Crystal record: Sr2ScTaO6 (I4/m)

Sr2ScTaO6 was modelled from Sr2ScSbO6 (I4/m) by replacing Sb by Ta.

Structure relaxed by r2SCAN in our DFT code. Also run on that structure: the hybrid HSE06 (our DFT code) and the hybrid HISS+SOC (our DFT code). Relaxed separately: PBEsol (our DFT code).

Computing times, on virtual CPUs of a shared AMD EPYC server
Method | k-points | One run
r2SCAN (our DFT code) | 6×6×6 | 35 s on 1 CPU
PBEsol (our DFT code) | 6×6×6 | 25 s on 1 CPU
TASK (VASP) | 6×6×6 | not given
HSE06 (our DFT code) | 3×3×3 | 31 s on 1 CPU
HISS+SOC (our DFT code) | 3×3×3 | 89 s on 2 CPUs
HSE06+BSE (VASP) | 6×6×6 | not given
One run is the wall time to compute the 10-atom cell from scratch, at fixed geometry with those k-points, plus any analysis of its bands, orbitals and charges, which differs between methods. The time of a method with +BSE in its name includes its semilocal bands and screening, but not the run whose gap it borrows.

A static permittivity above about 25 can be sensitive to the pseudopotential for Ta. Programs then differ by 10 to 40%, and two that agree can share an error. HISS is a doubly range-separated hybrid on PBE, with exact exchange only at middle range.

data_Sr2ScTaO6
_symmetry_space_group_name_H-M 'I4/m'
_symmetry_Int_Tables_number 87
_cell_length_a 5.667
_cell_length_b 5.667
_cell_length_c 8.155
_cell_angle_alpha 90
_cell_angle_beta 90
_cell_angle_gamma 90
loop_
_atom_site_label
_atom_site_fract_x
_atom_site_fract_y
_atom_site_fract_z
O1 0 0 0.2563
O2 0.2098 0.3038 0
Sc1 0 0 0
Sr1 0 0.5 0.25
Ta1 0 0 0.5

At 0 K, r2SCAN finds it unstable, with imaginary vibration at the zone centre (down to 47i cm⁻¹).

Property | Method and value
Band gap (eV) | r2SCAN gives 3.98, HSE06 gives 5.05, PBEsol gives 3.49, HISS+SOC gives 5.80
Formation energy (eV/atom) | r2SCAN gives −3.505, PBEsol gives −3.293
Volume per atom (Å³) | r2SCAN gives 13.09, PBEsol gives 12.91
Mean static permittivity | r2SCAN gives 34.6, PBEsol gives 38.1
Harmonic-mean electron mass (m_e) | r2SCAN gives 0.709, PBEsol gives 0.706
Mean electronic permittivity | r2SCAN gives 4.30, PBEsol gives 4.73
Highest TO phonon at Γ (cm⁻¹) | r2SCAN gives 841, PBEsol gives 828

In r2SCAN the gap is nearly direct; the valence edge is mainly O p; the conduction edge is mainly Ta d and Sc d. Excitons were added by the Bethe-Salpeter equation (HSE06+BSE, in VASP), on r2SCAN bands moved rigidly to the gap of HSE06. In tests, such excitons' binding energies lay 10 to 90% above those of published calculations. The ions are held still. In a polar crystal their screening weakens the real binding, at times severalfold if it is well under 1 eV. The equation's k-mesh and limited bands can put its refractive index 5% off, or 10% near the absorption edge. HSE06's gap is often 1 to 3 eV too narrow in a wide-gap crystal, and about 1 eV in a thin film, which puts the excitons too low by as much, and an index up to 15% too high. In HSE06+BSE, the lowest direct exciton's binding energy is 0.71 eV and the mean refractive index at 589 nm is 2.12. The binding energy counts from the smallest direct gap, and that exciton is dark or weak.

A sample of this composition has been made, with a cell that fits P21/c (Barnes et al., 2006).